Relaxed structures: HfAl2

Biaxial strain was applied to HfAl2 in the (0001) plane. Positive strain is tensile. The atoms and the rest of the lattice relaxed, so that the only stress is the imposed one.

HfAl2 (P63/mmc), +1% biaxial strain in the (0001) plane, relaxed in r2SCAN (VASP):
{"group": "P6_3/mmc", "cell": {"a": 5.274, "c": 8.608}, "sites": [["Al", "2a", 0, 0, 0], ["Al", "6h", 0.1711, 0.3422, 0.75], ["Hf", "4f", "1/3", "2/3", 0.0648]]}

HfAl2 (P63/mmc), +1% biaxial strain in the (0001) plane, relaxed in PBEsol (GPAW):
{"group": "P6_3/mmc", "cell": {"a": 5.267, "c": 8.605}, "sites": [["Al", "2a", 0, 0, 0], ["Al", "6h", 0.1711, 0.3423, 0.75], ["Hf", "4f", "1/3", "2/3", 0.0648]]}

HfAl2 (P63/mmc), +2% biaxial strain in the (0001) plane, relaxed in r2SCAN (VASP):
{"group": "P6_3/mmc", "cell": {"a": 5.326, "c": 8.563}, "sites": [["Al", "2a", 0, 0, 0], ["Al", "6h", 0.1715, 0.3431, 0.75], ["Hf", "4f", "1/3", "2/3", 0.0648]]}

HfAl2 (P63/mmc), +2% biaxial strain in the (0001) plane, relaxed in PBEsol (GPAW):
{"group": "P6_3/mmc", "cell": {"a": 5.32, "c": 8.559}, "sites": [["Al", "2a", 0, 0, 0], ["Al", "6h", 0.1716, 0.3432, 0.75], ["Hf", "4f", "1/3", "2/3", 0.0649]]}

HfAl2 (P63/mmc), +3% biaxial strain in the (0001) plane, relaxed in r2SCAN (VASP):
{"group": "P6_3/mmc", "cell": {"a": 5.378, "c": 8.516}, "sites": [["Al", "2a", 0, 0, 0], ["Al", "6h", 0.1721, 0.3441, 0.75], ["Hf", "4f", "1/3", "2/3", 0.0648]]}

HfAl2 (P63/mmc), +3% biaxial strain in the (0001) plane, relaxed in PBEsol (GPAW):
{"group": "P6_3/mmc", "cell": {"a": 5.372, "c": 8.51}, "sites": [["Al", "2a", 0, 0, 0], ["Al", "6h", 0.1721, 0.3442, 0.75], ["Hf", "4f", "1/3", "2/3", 0.065]]}

HfAl2 (P63/mmc), +3% biaxial strain in the (0001) plane, other dimensions held, relaxed in r2SCAN (VASP):
{"group": "P6_3/mmc", "cell": {"a": 5.378, "c": 8.653}, "sites": [["Al", "2a", 0, 0, 0], ["Al", "6h", 0.1716, 0.3432, 0.75], ["Hf", "4f", "1/3", "2/3", 0.0649]]}

HfAl2 (P63/mmc), +3% biaxial strain in the (0001) plane, other dimensions held, relaxed in PBEsol (GPAW):
{"group": "P6_3/mmc", "cell": {"a": 5.372, "c": 8.651}, "sites": [["Al", "2a", 0, 0, 0], ["Al", "6h", 0.1716, 0.3433, 0.75], ["Hf", "4f", "1/3", "2/3", 0.065]]}
